Hexagonal BaNi3Ag2 from first principles

BaNi3Ag2 was modelled from BaPt3Cu2 (P6/mmm) by replacing Cu by Ag, then replacing Pt by Ni.

How was it computed?
Structure relaxed by r2SCAN in our DFT code. Relaxed separately: the hybrid HSE06 (our DFT code) and PBEsol (our DFT code).

Computing times, on virtual CPUs of a shared AMD EPYC server
Method | k-points | One run
r2SCAN (our DFT code) | 8×8×8 | 35 s on 1 CPU
PBEsol (our DFT code) | 8×8×8 | 29 s on 1 CPU
SCAN (GPAW) | 8×8×8 | not given
TM (VASP) | 8×8×8 | not given
HSE06 (our DFT code) | 7×7×7 | 38 s on 6 CPUs
RPA@r2SCAN (VASP) | n/a | not given
PBEsol+DMFT (w2dynamics) | 10×10×10 | not given
One run is the wall time to compute the 6-atom cell from scratch, at fixed geometry with those k-points, plus any analysis of its bands, orbitals and charges, which differs between methods. The RPA's time for a cell covers about twenty starts of its program, on the primitive cell and several k-meshes, which count as one run. DMFT's k-points and times are for primitive cells, which can have fewer atoms, and one run covers its bands and all the iterations of its loop.

The properties listed below are for a state with no moment on Ni. HSE06 tends to make a metal's bands too wide and its moments too large, so a GGA is often nearer to measurement. The density of states is a broadened average over interpolated bands, and can be 20% or more from the value at the Fermi level itself. A review of the runs doubts the formation energy, density of states, volume per atom, bulk modulus and shear modulus from HSE06 (our DFT code), as a missing or small moment may come from starting with too little spin, or none.

Where are the atoms?
The crystal is hexagonal (P6/mmm). Its primitive cell in JSON:
{"lattice_angstrom": [[5.3961, 0.0, 0.0], [-2.698, 4.6731, 0.0], [0.0, 0.0, 4.2249]], "species": ["Ag", "Ag", "Ba", "Ni", "Ni", "Ni"], "fractional": [[0.3333, 0.6667, 0.0], [0.6667, 0.3333, 0.0], [0.0, 0.0, 0.0], [0.5, 0.0, 0.5], [0.5, 0.5, 0.5], [0.0, 0.5, 0.5]]}

What is known of its stability?
At 0 K, r2SCAN finds no imaginary vibration at the zone centre, though local-orbital vdW-DF2 in the program SIESTA finds a vibration that is very soft or unstable. In r2SCAN it is unstable against its elements. The RPA's numerical error is about 5 meV per atom in a crystal with a clear gap and 15 in one without, or at times three times that, so it doesn't resolve smaller differences. Its formation energies count from magnetic elements whose own energies can be 0.1 to 0.2 eV per atom off. In RPA@r2SCAN (VASP), at the r2SCAN geometry, this crystal's formation energy from the elements is 0.095 eV/atom.

What does the calculation predict?
Property | r2SCAN | HSE06 | PBEsol
Formation energy (eV/atom) | 0.161 | 0.185 | 0.113
Volume per atom (Å³) | 17.76 | 17.99 | 17.21
Bulk modulus (GPa) | n/a | 84 | 101
Density of states at E_F (states/eV per atom) | 0.91 | 0.41 | 0.95
Shear modulus (GPa) | n/a | 37 | 44
Debye temperature from elasticity (K) | n/a | 271 | 293

It has no band gap in r2SCAN, and the states at the Fermi level are mainly Ni d. It has none in HSE06 either. Local-orbital vdW-DF2 in the program SIESTA disagrees on the volume per atom, giving 20.40 Å³. Dynamical mean-field theory (PBEsol+DMFT in w2dynamics; U = 8.5 eV and J = 0.93 eV on Ni d) describes the paramagnet at 600 K. Such results depend on U and J. The paramagnet is a Fermi liquid. It has a mass enhancement of 2.3 and no large unscreened d moment.